Relaxed structures: Cs2IrF2Br4

In Cs2IrF2Br4, one Ir atom in 4 was replaced by Al or Bi. All runs used one cell of 36 atoms, in which the atoms and the lattice relaxed.

Cs2IrF2Br4 (C2/m), spin-polarized, relaxed in r2SCAN:
{"group": "C2/m", "cell": {"a": 12.821, "b": 7.463, "c": 7.512, "beta": 125.57}, "sites": [["Br", "8j", 0.0297, 0.2355, 0.2598], ["Cs", "4i", 0.2485, 0, 0.7992], ["F", "4i", 0.1827, 0, 0.1298], ["Ir", "2a", 0, 0, 0]]}

Cs2IrF2Br4 (C2/m), spin-polarized, relaxed in PBEsol:
{"group": "C2/m", "cell": {"a": 12.589, "b": 7.36, "c": 7.427, "beta": 125.62}, "sites": [["Br", "8j", 0.0299, 0.2358, 0.2613], ["Cs", "4i", 0.2487, 0, 0.7984], ["F", "4i", 0.1865, 0, 0.1333], ["Ir", "2a", 0, 0, 0]]}

Cs2IrF2Br4 (C2/m), spin-polarized, relaxed in r2SCAN+D3(BJ):
{"group": "C2/m", "cell": {"a": 12.655, "b": 7.337, "c": 7.414, "beta": 125.55}, "sites": [["Br", "8j", 0.0301, 0.2389, 0.7964], ["Cs", "4i", 0.2488, 0, 0.6969], ["F", "4i", 0.1853, 0, 0.2347], ["Ir", "2a", 0, 0, 0]]}

Cs2IrF2Br4 (C2/m), spin-polarized, relaxed in HSE06:
{"group": "C2/m", "cell": {"a": 12.884, "b": 7.655, "c": 7.609, "beta": 125.02}, "sites": [["Br", "8j", 0.0292, 0.2293, 0.2543], ["Cs", "4i", 0.2486, 0, 0.7958], ["F", "4i", 0.1789, 0, 0.1219], ["Ir", "2a", 0, 0, 0]]}

Cs2IrF2Br4 (C2/m), spin-polarized, relaxed in HISS:
{"group": "C2/m", "cell": {"a": 12.808, "b": 7.558, "c": 7.54, "beta": 125.17}, "sites": [["Br", "8j", 0.029, 0.2315, 0.2556], ["Cs", "4i", 0.2487, 0, 0.7959], ["F", "4i", 0.1794, 0, 0.1237], ["Ir", "2a", 0, 0, 0]]}

Al substituting for Ir in Cs2IrF2Br4 (C2/m), 1 in 4, spin-polarized, relaxed in r2SCAN:
{"group": "C2/m", "cell": {"a": 15.082, "b": 15.028, "c": 12.773, "beta": 125.78}, "sites": [["Al", "2a", 0, 0, 0], ["Br", "8j", 0.1276, 0.3658, 0.5263], ["Br", "8j", 0.1302, 0.3835, 0.0336], ["Br", "8j", 0.1305, 0.1324, 0.5326], ["Br", "8j", 0.1356, 0.1214, 0.0304], ["Cs", "4i", 0.097, 0, 0.7592], ["Cs", "4i", 0.1116, 0.5, 0.7592], ["Cs", "8j", 0.0961, 0.2395, 0.2431], ["F", "4i", 0.0588, 0, 0.1633], ["F", "4i", 0.0617, 0.5, 0.181], ["F", "8j", 0.0654, 0.2486, 0.6822], ["Ir", "2b", 0, 0.5, 0], ["Ir", "4h", 0, 0.2489, 0.5]]}

Al substituting for Ir in Cs2IrF2Br4 (C2/m), 1 in 4, spin-polarized, relaxed in PBEsol:
{"group": "C2/m", "cell": {"a": 14.866, "b": 14.839, "c": 12.554, "beta": 125.61}, "sites": [["Al", "2a", 0, 0, 0], ["Br", "8j", 0.1283, 0.366, 0.5258], ["Br", "8j", 0.1311, 0.383, 0.0333], ["Br", "8j", 0.1312, 0.1321, 0.5318], ["Br", "8j", 0.1359, 0.1222, 0.0291], ["Cs", "4i", 0.098, 0, 0.759], ["Cs", "4i", 0.1132, 0.5, 0.7597], ["Cs", "8j", 0.0969, 0.2396, 0.2426], ["F", "4i", 0.0606, 0, 0.1673], ["F", "4i", 0.0629, 0.5, 0.1844], ["F", "8j", 0.067, 0.2484, 0.6855], ["Ir", "2b", 0, 0.5, 0], ["Ir", "4h", 0, 0.2488, 0.5]]}

Al substituting for Ir in Cs2IrF2Br4 (C2/m), 1 in 4, spin-polarized, relaxed in HISS:
{"group": "C2/m", "cell": {"a": 15.128, "b": 15.214, "c": 12.745, "beta": 125.01}, "sites": [["Al", "2a", 0, 0, 0], ["Br", "8j", 0.1247, 0.3632, 0.523], ["Br", "8j", 0.1273, 0.386, 0.0324], ["Br", "8j", 0.129, 0.133, 0.5326], ["Br", "8j", 0.1316, 0.1197, 0.0235], ["Cs", "4i", 0.091, 0, 0.7514], ["Cs", "4i", 0.1219, 0.5, 0.7551], ["Cs", "8j", 0.1017, 0.231, 0.249], ["F", "4i", 0.0581, 0.5, 0.1741], ["F", "4i", 0.0608, 0, 0.1623], ["F", "8j", 0.0617, 0.2473, 0.68], ["Ir", "2b", 0, 0.5, 0], ["Ir", "4h", 0, 0.2478, 0.5]]}

Bi substituting for Ir in Cs2IrF2Br4 (C2/m), 1 in 4, spin-polarized, relaxed in r2SCAN:
{"group": "C2/m", "cell": {"a": 15.254, "b": 15.074, "c": 12.88, "beta": 126.13}, "sites": [["Bi", "2a", 0, 0, 0], ["Br", "8j", 0.1281, 0.3672, 0.5298], ["Br", "8j", 0.1286, 0.3836, 0.0333], ["Br", "8j", 0.1296, 0.1347, 0.5331], ["Br", "8j", 0.1486, 0.1325, 0.0332], ["Cs", "4i", 0.1003, 0, 0.7529], ["Cs", "4i", 0.103, 0.5, 0.7557], ["Cs", "8j", 0.098, 0.2408, 0.249], ["F", "4i", 0.0624, 0.5, 0.1809], ["F", "4i", 0.069, 0, 0.2067], ["F", "8j", 0.0636, 0.2508, 0.6813], ["Ir", "2b", 0, 0.5, 0], ["Ir", "4h", 0, 0.2509, 0.5]]}

Bi substituting for Ir in Cs2IrF2Br4 (C2/m), 1 in 4, spin-polarized, relaxed in PBEsol:
{"group": "C2/m", "cell": {"a": 15.057, "b": 14.879, "c": 12.672, "beta": 126.04}, "sites": [["Bi", "2a", 0, 0, 0], ["Br", "8j", 0.1286, 0.3679, 0.5291], ["Br", "8j", 0.1296, 0.3831, 0.0338], ["Br", "8j", 0.1304, 0.1348, 0.5331], ["Br", "8j", 0.1496, 0.1338, 0.0322], ["Cs", "4i", 0.1007, 0, 0.7529], ["Cs", "4i", 0.1049, 0.5, 0.7566], ["Cs", "8j", 0.0986, 0.2397, 0.2482], ["F", "4i", 0.0631, 0.5, 0.1839], ["F", "4i", 0.0703, 0, 0.2107], ["F", "8j", 0.0652, 0.2512, 0.6844], ["Ir", "2b", 0, 0.5, 0], ["Ir", "4h", 0, 0.2512, 0.5]]}

Bi substituting for Ir in Cs2IrF2Br4 (C2/m), 1 in 4, spin-polarized, relaxed in r2SCAN+D3(BJ):
{"group": "C2/m", "cell": {"a": 15.036, "b": 14.806, "c": 12.66, "beta": 125.89}, "sites": [["Bi", "2a", 0, 0, 0], ["Br", "8j", 0.098, 0.3823, 0.9669], ["Br", "8j", 0.0984, 0.3674, 0.4665], ["Br", "8j", 0.1, 0.1311, 0.4695], ["Br", "8j", 0.1167, 0.1338, 0.9662], ["Cs", "4i", 0.1523, 0.5, 0.7511], ["Cs", "4i", 0.1525, 0, 0.7528], ["Cs", "8j", 0.1518, 0.2433, 0.2498], ["F", "4i", 0.1173, 0.5, 0.1843], ["F", "4i", 0.1359, 0, 0.2095], ["F", "8j", 0.1176, 0.2494, 0.6844], ["Ir", "2b", 0, 0.5, 0], ["Ir", "4h", 0, 0.2494, 0.5]]}
